Relaxed structures: Pb5Sb

One point defect at a time was put into Pb5Sb: Pb-on-Sb antisite; Pb vacancy (next to 10 Pb and 2 Sb). The perfect cell has 24 atoms. Its lattice was held, and the atoms relaxed.

A neutral Pb-on-Sb antisite in Pb5Sb (R32), 24-atom cell, relaxed in PBEsol (VASP):
{"group": "R32", "cell": {"a": 11.944, "c": 17.098}, "sites": [["Pb", "3a", 0, 0, 0], ["Pb", "6c", 0, 0, 0.3336], ["Pb", "9e", 0, 0.1688, 0.5], ["Pb", "9e", 0, 0.6693, 0.5], ["Pb", "18f", 0.0004, 0.168, 0.1681], ["Pb", "18f", 0.0025, 0.5017, 0.3339], ["Sb", "9d", 0, 0.5013, 0]]}

A neutral Pb vacancy (next to 10 Pb and 2 Sb) in Pb5Sb (R32), 24-atom cell, relaxed in PBEsol (VASP):
23
Lattice="5.9719 3.4479 -5.6992 0 6.8958 5.6992 5.9719 -3.4479 5.6992" pbc="T T T"
Pb 6.933 1.781 -2.924
Pb 6.947 5.191 -2.842
Pb 2.994 1.675 0.002
Pb 8.944 1.677 0.028
Sb 3.017 5.15 0.023
Pb 5.983 6.847 -0.01
Pb 5.988 3.38 0.055
Pb 6.924 -1.644 2.742
Pb 3.977 3.47 2.805
Pb 9.892 3.459 2.799
Pb 3.98 6.899 2.85
Pb 4.002 0.058 2.9
Pb 6.95 5.187 2.894
Pb 9.906 0.077 2.957
Pb 6.023 3.401 5.644
Sb 5.959 -3.425 5.699
Pb 6.019 -0.012 5.672
Sb 3.007 1.688 5.699
Pb 3.022 5.138 5.709
Pb 8.996 5.14 5.697
Sb 5.975 6.858 5.676
Pb 3.975 3.475 8.542
Pb 6.935 1.783 8.623
